Relaxed structures: Na2VNbO6

In Na2VNbO6, every Na atom was replaced by K or Ag. Each began in the structure of Na2VNbO6, and the atoms and the lattice relaxed within its symmetry.

Na2VNbO6 (Fm-3m), unstable to distortion according to a learned potential, relaxed in PBEsol (VASP):
{"group": "Fm-3m", "cell": {"a": 7.656}, "sites": [["Na", "8c", 0.25, 0.25, 0.25], ["Nb", "4a", 0, 0, 0], ["O", "24e", 0, 0, 0.2568], ["V", "4b", 0, 0, 0.5]]}

K2VNbO6 (Fm-3m), unstable to distortion according to a learned potential, relaxed in PBEsol (VASP):
{"group": "Fm-3m", "cell": {"a": 7.767}, "sites": [["K", "8c", 0.25, 0.25, 0.25], ["Nb", "4a", 0, 0, 0], ["O", "24e", 0, 0, 0.2566], ["V", "4b", 0, 0, 0.5]]}

Ag2VNbO6 (Fm-3m), unstable to distortion according to a learned potential, relaxed in PBEsol (VASP):
{"group": "Fm-3m", "cell": {"a": 7.685}, "sites": [["Ag", "8c", 0.25, 0.25, 0.25], ["Nb", "4a", 0, 0, 0], ["O", "24e", 0, 0, 0.257], ["V", "4b", 0, 0, 0.5]]}

Ag2VNbO6 (Fm-3m), held on the lattice of Na2VNbO6, relaxed in PBEsol (VASP):
{"group": "Fm-3m", "cell": {"a": 7.656}, "sites": [["Ag", "8c", 0.25, 0.25, 0.25], ["Nb", "4a", 0, 0, 0], ["O", "24e", 0, 0, 0.257], ["V", "4b", 0, 0, 0.5]]}
